Relaxed structures: La2O3

One point defect at a time was put into La2O3: O vacancy (4-fold site); La vacancy; La interstitial. The perfect cell has 30 atoms. Its lattice was held, and the atoms relaxed.

A neutral O vacancy (4-fold site) in La2O3 (P-3m1), 30-atom cell, relaxed in PBEsol (VASP):
{"group": "P31m", "cell": {"a": 6.763, "c": 12.072}, "sites": [["La", "1a", 0, 0, 0.1181], ["La", "1a", 0, 0, 0.6128], ["La", "2b", "1/3", "2/3", 0.1223], ["La", "2b", "1/3", "2/3", 0.6232], ["La", "3c", 0, 0.3335, 0.3755], ["La", "3c", 0, 0.3417, 0.8772], ["O", "1a", 0, 0, 0.3239], ["O", "2b", "1/3", "2/3", 0.3229], ["O", "2b", "1/3", "2/3", 0.8211], ["O", "3c", 0, 0.3244, 0.6815], ["O", "3c", 0, 0.3304, 0.1773], ["O", "3c", 0, 0.6552, 0.0003], ["O", "3c", 0, 0.6596, 0.5027]]}

A neutral La vacancy in La2O3 (P-3m1), 30-atom cell, spin-polarized, relaxed in PBEsol (VASP):
{"group": "P31m", "cell": {"a": 6.763, "c": 12.072}, "sites": [["La", "1a", 0, 0, 0.1116], ["La", "2b", "1/3", "2/3", 0.1218], ["La", "2b", "1/3", "2/3", 0.6221], ["La", "3c", 0, 0.33, 0.3779], ["La", "3c", 0, 0.3381, 0.8726], ["O", "1a", 0, 0, 0.3248], ["O", "1a", 0, 0, 0.8972], ["O", "2b", "1/3", "2/3", 0.3163], ["O", "2b", "1/3", "2/3", 0.8227], ["O", "3c", 0, 0.3222, 0.1762], ["O", "3c", 0, 0.3511, 0.6801], ["O", "3c", 0, 0.626, 0.4825], ["O", "3c", 0, 0.6297, 0.0033]]}

A neutral La interstitial in La2O3 (P-3m1), 30-atom cell, spin-polarized, relaxed in PBEsol (VASP):
{"group": "P-31m", "cell": {"a": 6.763, "c": 12.072}, "sites": [["La", "1b", 0, 0, 0.5], ["La", "6k", 0, 0.3285, 0.8744], ["La", "6k", 0, 0.3675, 0.3583], ["O", "2e", 0, 0, 0.2443], ["O", "4h", "1/3", "2/3", 0.2461], ["O", "6k", 0, 0.324, 0.5756], ["O", "6k", 0, 0.3344, 0.0729]]}
